Relaxed structures: HfTiSSe3

A uniaxial stress strained HfTiSSe3 along [11-20]. Positive strain is tensile. The atoms and the rest of the lattice relaxed, so that the only stress is the imposed one.

HfTiSSe3 (P3m1), -0.75% uniaxial strain along [11-20], relaxed in PBE+D3(BJ) (VASP):
{"group": "Cm", "cell": {"a": 6.206, "b": 3.55, "c": 11.802, "beta": 90.16}, "sites": [["Hf", "2a", 0.0001, 0, 0.008], ["S", "2a", 0.3331, 0, 0.1307], ["Se", "2a", 0.1666, 0.5, 0.3694], ["Se", "2a", 0.1666, 0.5, 0.8666], ["Se", "2a", 0.3333, 0, 0.627], ["Ti", "2a", 0.0002, 0, 0.4982]]}

HfTiSSe3 (P3m1), +0.75% uniaxial strain along [11-20], relaxed in PBE+D3(BJ) (VASP):
{"group": "Cm", "cell": {"a": 6.186, "b": 3.604, "c": 11.775, "beta": 90.16}, "sites": [["Hf", "2a", 0.0001, 0, 0.0081], ["S", "2a", 0.1664, 0.5, 0.1301], ["Se", "2a", 0.1665, 0.5, 0.6266], ["Se", "2a", 0.3331, 0, 0.3699], ["Se", "2a", 0.3333, 0, 0.867], ["Ti", "2a", 0.0006, 0, 0.4983]]}

HfTiSSe3 (P3m1), +1.5% uniaxial strain along [11-20], relaxed in PBE+D3(BJ) (VASP):
{"group": "Cm", "cell": {"a": 6.177, "b": 3.63, "c": 11.76, "beta": 90.32}, "sites": [["Hf", "2a", 0.0003, 0, 0.0081], ["S", "2a", 0.1662, 0.5, 0.1298], ["Se", "2a", 0.1668, 0.5, 0.6264], ["Se", "2a", 0.3333, 0, 0.8672], ["Se", "2a", 0.3333, 0, 0.3701], ["Ti", "2a", 0, 0, 0.4983]]}

HfTiSSe3 (P3m1), +1.5% uniaxial strain along [11-20], other dimensions held, relaxed in PBE+D3(BJ) (VASP):
{"group": "Cm", "cell": {"a": 6.195, "b": 3.63, "c": 11.78, "beta": 90.0}, "sites": [["Hf", "2a", 0, 0, 0.0081], ["S", "2a", 0.165, 0.5, 0.1294], ["Se", "2a", 0.166, 0.5, 0.6261], ["Se", "2a", 0.3341, 0, 0.8676], ["Se", "2a", 0.3345, 0, 0.3705], ["Ti", "2a", 0.0003, 0, 0.4983]]}
